Relaxed structures: BaAg2SiSe2Te2

In BaAg2SiSe2Te2, every Si atom was replaced by Ge or Sn. Each began in the structure of BaAg2SiSe2Te2, and the atoms and the lattice relaxed within its symmetry.

BaAg2GeSe2Te2 (Fmm2), relaxed in PBEsol (VASP):
{"group": "Fmm2", "cell": {"a": 10.096, "b": 10.598, "c": 8.503}, "sites": [["Ag", "8b", 0.25, 0.25, 0.0014], ["Ba", "4a", 0, 0, 0.2287], ["Ge", "4a", 0, 0, 0.7164], ["Se", "8d", 0.1944, 0, 0.56], ["Te", "8c", 0, 0.2004, 0.8903]]}

BaAg2GeSe2Te2 (Fmm2), relaxed in r2SCAN (VASP):
{"group": "Fmm2", "cell": {"a": 10.218, "b": 10.773, "c": 8.677}, "sites": [["Ag", "8b", 0.25, 0.25, 0.4952], ["Ba", "4a", 0, 0, 0.2325], ["Ge", "4a", 0, 0, 0.7172], ["Se", "8d", 0.1917, 0, 0.5654], ["Te", "8c", 0, 0.1968, 0.8887]]}

BaAg2SnSe2Te2 (Fmm2), unstable to distortion according to a learned potential, relaxed in PBEsol (VASP):
{"group": "Fmm2", "cell": {"a": 10.261, "b": 10.793, "c": 8.605}, "sites": [["Ag", "8b", 0.25, 0.25, 0.0028], ["Ba", "4a", 0, 0, 0.226], ["Se", "8d", 0.2036, 0, 0.5487], ["Sn", "4a", 0, 0, 0.7177], ["Te", "8c", 0, 0.2094, 0.9008]]}

BaAg2SnSe2Te2 (Fmm2), unstable to distortion according to a learned potential, relaxed in r2SCAN (VASP):
{"group": "Fmm2", "cell": {"a": 10.388, "b": 10.984, "c": 8.794}, "sites": [["Ag", "8b", 0.25, 0.25, 0.4965], ["Ba", "4a", 0, 0, 0.23], ["Se", "8d", 0.201, 0, 0.5551], ["Sn", "4a", 0, 0, 0.7186], ["Te", "8c", 0, 0.2056, 0.8983]]}

BaAg2GeSe2Te2 (Fmm2), held on the lattice of BaAg2SiSe2Te2, relaxed in HSE06 (VASP):
{"group": "Fmm2", "cell": {"a": 10.157, "b": 10.704, "c": 8.653}, "sites": [["Ag", "8b", 0.25, 0.25, 0.4978], ["Ba", "4a", 0, 0, 0.2313], ["Ge", "4a", 0, 0, 0.7171], ["Se", "8d", 0.1914, 0, 0.5649], ["Te", "8c", 0, 0.1968, 0.8872]]}

BaAg2GeSe2Te2 (Fmm2), held on the lattice of BaAg2SiSe2Te2, relaxed in PBEsol (VASP):
{"group": "Fmm2", "cell": {"a": 10.008, "b": 10.553, "c": 8.457}, "sites": [["Ag", "8b", 0.25, 0.25, 0.0057], ["Ba", "4a", 0, 0, 0.2262], ["Ge", "4a", 0, 0, 0.7163], ["Se", "8d", 0.1952, 0, 0.5586], ["Te", "8c", 0, 0.2018, 0.8886]]}

BaAg2GeSe2Te2 (Fmm2), held on the lattice of BaAg2SiSe2Te2, relaxed in r2SCAN (VASP):
{"group": "Fmm2", "cell": {"a": 10.132, "b": 10.723, "c": 8.623}, "sites": [["Ag", "8b", 0.25, 0.25, 0.4994], ["Ba", "4a", 0, 0, 0.2302], ["Ge", "4a", 0, 0, 0.7169], ["Se", "8d", 0.1926, 0, 0.5641], ["Te", "8c", 0, 0.198, 0.8871]]}
